Relaxed structures: Pb3SnTi2O9

In Pb3SnTi2O9, every Ti atom was replaced by Nb, Ru or Hf. Each began in the structure of Pb3SnTi2O9, and the atoms and the lattice relaxed within its symmetry.

Pb3SnNb2O9 (P4/mmm), held on the lattice of Pb3SnTi2O9, relaxed in PBEsol:
{"group": "P4/mmm", "cell": {"a": 3.98, "c": 11.876}, "sites": [["Nb", "2h", 0.5, 0.5, 0.1645], ["O", "1c", 0.5, 0.5, 0], ["O", "2e", 0, 0.5, 0.5], ["O", "2h", 0.5, 0.5, 0.3324], ["O", "4i", 0, 0.5, 0.1641], ["Pb", "1a", 0, 0, 0], ["Pb", "2g", 0, 0, 0.3352], ["Sn", "1d", 0.5, 0.5, 0.5]]}
